Relaxed structures: CrZrF6

In CrZrF6, every Cr atom was replaced by Mg, Mn, Co or Ni. Each began in the structure of CrZrF6, and the atoms and the lattice relaxed within its symmetry.

CrZrF6 (Fm-3m), spin-polarized, unstable to distortion according to a learned potential, relaxed in PBE (VASP):
{"group": "Fm-3m", "cell": {"a": 8.25}, "sites": [["Cr", "4a", 0, 0, 0], ["F", "24e", 0, 0, 0.2539], ["Zr", "4b", 0, 0, 0.5]]}

MgZrF6 (Fm-3m), relaxed in PBE (VASP):
{"group": "Fm-3m", "cell": {"a": 8.056}, "sites": [["F", "24e", 0, 0, 0.2485], ["Mg", "4a", 0, 0, 0], ["Zr", "4b", 0, 0, 0.5]]}

CoZrF6 (Fm-3m), held on the lattice of CrZrF6, spin-polarized, relaxed in PBE (VASP):
{"group": "Fm-3m", "cell": {"a": 8.25}, "sites": [["Co", "4a", 0, 0, 0], ["F", "24e", 0, 0, 0.2523], ["Zr", "4b", 0, 0, 0.5]]}
